Relaxed structures: LiAuS

Biaxial strain was applied to LiAuS in the (100) plane. Positive strain is tensile. The atoms and the rest of the lattice relaxed, so that the only stress is the imposed one.

LiAuS (Fddd), +1% biaxial strain in the (100) plane, relaxed in PBE (VASP):
{"group": "Fddd", "origin": 2, "cell": {"a": 8.918, "b": 9.236, "c": 11.418}, "sites": [["Au", "16d", 0, 0, 0.5], ["Li", "16g", 0.125, 0.125, 0.2758], ["S", "16e", 0.0884, 0.375, 0.375]]}

LiAuS (Fddd), +2% biaxial strain in the (100) plane, relaxed in PBE (VASP):
{"group": "Fddd", "origin": 2, "cell": {"a": 8.827, "b": 9.327, "c": 11.531}, "sites": [["Au", "16d", 0, 0, 0.5], ["Li", "16g", 0.125, 0.125, 0.2764], ["S", "16e", 0.0891, 0.375, 0.375]]}

LiAuS (Fddd), +3% biaxial strain in the (100) plane, relaxed in PBE (VASP):
{"group": "Fddd", "origin": 2, "cell": {"a": 8.738, "b": 9.419, "c": 11.644}, "sites": [["Au", "16d", 0, 0, 0.5], ["Li", "16g", 0.125, 0.125, 0.277], ["S", "16e", 0.0898, 0.375, 0.375]]}

LiAuS (Fddd), +3% biaxial strain in the (100) plane, other dimensions held, relaxed in PBE (VASP):
{"group": "Fddd", "origin": 2, "cell": {"a": 9.011, "b": 9.419, "c": 11.644}, "sites": [["Au", "16d", 0, 0, 0.5], ["Li", "16g", 0.125, 0.125, 0.2753], ["S", "16e", 0.0933, 0.375, 0.375]]}
